Relaxed structures: Zr3Ti3GaBi2

Biaxial strain was applied to Zr3Ti3GaBi2 in the (0001) plane. Positive strain is tensile. Indices refer to the conventional cell of the ordered crystal (P-62m). The atoms and the rest of the lattice relaxed, so that the only stress is the imposed one.

Zr3Ti3GaBi2 (P-62m), +0.8% biaxial strain in the (0001) plane, relaxed in r2SCAN (VASP):
{"group": "P-62m", "cell": {"a": 7.405, "c": 3.969}, "sites": [["Bi", "2d", "1/3", "2/3", 0.5], ["Ga", "1a", 0, 0, 0], ["Ti", "3g", 0, 0.7736, 0.5], ["Zr", "3f", 0, 0.3886, 0]]}

Zr3Ti3GaBi2 (P-62m), +0.8% biaxial strain in the (0001) plane, relaxed in PBEsol (VASP):
{"group": "P-62m", "cell": {"a": 7.346, "c": 3.914}, "sites": [["Bi", "2d", "1/3", "2/3", 0.5], ["Ga", "1a", 0, 0, 0], ["Ti", "3g", 0, 0.7718, 0.5], ["Zr", "3f", 0, 0.3893, 0]]}

Zr3Ti3GaBi2 (P-62m), +1.6% biaxial strain in the (0001) plane, relaxed in r2SCAN (VASP):
{"group": "P-62m", "cell": {"a": 7.464, "c": 3.944}, "sites": [["Bi", "2d", "1/3", "2/3", 0.5], ["Ga", "1a", 0, 0, 0], ["Ti", "3g", 0, 0.7732, 0.5], ["Zr", "3f", 0, 0.3873, 0]]}

Zr3Ti3GaBi2 (P-62m), +1.6% biaxial strain in the (0001) plane, relaxed in PBEsol (VASP):
{"group": "P-62m", "cell": {"a": 7.404, "c": 3.881}, "sites": [["Bi", "2d", "1/3", "2/3", 0.5], ["Ga", "1a", 0, 0, 0], ["Ti", "3g", 0, 0.7707, 0.5], ["Zr", "3f", 0, 0.3882, 0]]}

Zr3Ti3GaBi2 (P-62m), +2.4% biaxial strain in the (0001) plane, relaxed in r2SCAN (VASP):
{"group": "P-62m", "cell": {"a": 7.523, "c": 3.918}, "sites": [["Bi", "2d", "1/3", "2/3", 0.5], ["Ga", "1a", 0, 0, 0], ["Ti", "3g", 0, 0.7726, 0.5], ["Zr", "3f", 0, 0.386, 0]]}

Zr3Ti3GaBi2 (P-62m), +2.4% biaxial strain in the (0001) plane, relaxed in PBEsol (VASP):
{"group": "P-62m", "cell": {"a": 7.463, "c": 3.845}, "sites": [["Bi", "2d", "1/3", "2/3", 0.5], ["Ga", "1a", 0, 0, 0], ["Ti", "3g", 0, 0.7693, 0.5], ["Zr", "3f", 0, 0.3871, 0]]}

Zr3Ti3GaBi2 (P-62m), +2.4% biaxial strain in the (0001) plane, other dimensions held, relaxed in r2SCAN (VASP):
{"group": "P-62m", "cell": {"a": 7.523, "c": 3.995}, "sites": [["Bi", "2d", "1/3", "2/3", 0.5], ["Ga", "1a", 0, 0, 0], ["Ti", "3g", 0, 0.7749, 0.5], ["Zr", "3f", 0, 0.386, 0]]}

Zr3Ti3GaBi2 (P-62m), +2.4% biaxial strain in the (0001) plane, other dimensions held, relaxed in PBEsol (VASP):
{"group": "P-62m", "cell": {"a": 7.463, "c": 3.944}, "sites": [["Bi", "2d", "1/3", "2/3", 0.5], ["Ga", "1a", 0, 0, 0], ["Ti", "3g", 0, 0.7731, 0.5], ["Zr", "3f", 0, 0.3869, 0]]}
